Relaxed structures: Se

One point defect at a time was put into pure Se: Se vacancy; Li interstitial; Cu interstitial. The perfect cell has 27 atoms. Its lattice was held, and the atoms relaxed.

Se (P3121), relaxed in LDA (VASP):
{"group": "P3_121", "cell": {"a": 3.944, "c": 5.136}, "sites": [["Se", "3a", 0, 0.7435, "2/3"]]}

A neutral Se vacancy in Se (P3121), 27-atom cell, relaxed in LDA (VASP):
{"group": "C2", "cell": {"a": 12.336, "b": 11.833, "c": 8.547, "beta": 93.3}, "sites": [["Se", "2b", 0, 0.342, 0.5], ["Se", "2b", 0, 0.6912, 0.5], ["Se", "4c", 0.0656, 0.8233, 0.3077], ["Se", "4c", 0.0678, 0.4825, 0.3062], ["Se", "4c", 0.0678, 0.1469, 0.3122], ["Se", "4c", 0.0964, 0.9943, 0.0361], ["Se", "4c", 0.0976, 0.6556, 0.0317], ["Se", "4c", 0.0979, 0.3249, 0.0292], ["Se", "4c", 0.1659, 0.194, 0.8325], ["Se", "4c", 0.166, 0.5242, 0.8367], ["Se", "4c", 0.1686, 0.8601, 0.8343], ["Se", "4c", 0.238, 0.3222, 0.6375], ["Se", "4c", 0.2385, 0.9867, 0.6389], ["Se", "4c", 0.2414, 0.656, 0.6406]]}

A neutral Li interstitial in Se (P3121), 27-atom cell, relaxed in LDA (VASP):
28
Lattice="0 6.8316 5.1356 -5.9164 3.4158 -5.1356 -5.9164 -3.4158 5.1356" pbc="T T T"
Se -4.978 3.226 -3.44
Se -6.534 4.125 -1.676
Se -10.233 2.616 -0.06
Se -2.482 2.515 0.01
Se -6.388 2.402 0.05
Se -4.435 6.099 0.079
Se -8.692 3.474 1.616
Se -6.823 -0.024 1.715
Se -2.899 -0.019 1.666
Se -4.874 3.395 1.719
Se -0.976 3.448 1.702
Se -6.874 6.82 1.712
Se -2.861 6.86 1.76
Li -10.592 2.132 2.576
Se -4.445 0.944 3.394
Se -6.421 4.283 3.423
Se -2.51 4.318 3.44
Se -8.389 7.694 3.443
Se -8.343 0.871 3.453
Se -10.378 4.447 3.54
Se -4.467 7.718 3.489
Se -6.412 2.538 5.145
Se -2.475 2.538 5.123
Se -4.454 5.931 5.145
Se -0.627 5.907 5.105
Se -8.381 5.948 5.169
Se -4.896 3.404 6.867
Se -6.439 4.299 8.572

A neutral Cu interstitial in Se (P3121), 27-atom cell, relaxed in LDA (VASP):
28
Lattice="0 6.8316 5.1356 -5.9164 3.4158 -5.1356 -5.9164 -3.4158 5.1356" pbc="T T T"
Se -4.891 3.343 -3.465
Se -6.431 4.269 -1.734
Se -6.431 2.5 -0.002
Se -2.471 2.402 0.094
Se -4.536 6.13 0.112
Se -6.7 -0.084 1.57
Se -2.928 -0.014 1.695
Se -4.909 3.425 1.705
Se -0.974 3.41 1.729
Se -8.939 3.499 1.675
Se -6.93 6.884 1.717
Se -2.88 6.908 1.747
Cu -10.065 1.821 3.014
Se -4.486 0.907 3.371
Se -6.449 4.278 3.41
Se -2.54 4.32 3.417
Se -8.437 7.749 3.433
Se -4.442 7.772 3.438
Se -8.092 0.712 3.506
Se -10.515 4.476 3.456
Se -0.623 5.912 5.044
Se -4.517 -0.82 5.088
Se -6.45 2.507 5.124
Se -2.525 2.566 5.126
Se -4.456 5.929 5.099
Se -8.385 5.957 5.116
Se -4.909 3.437 6.85
Se -6.451 4.299 8.537
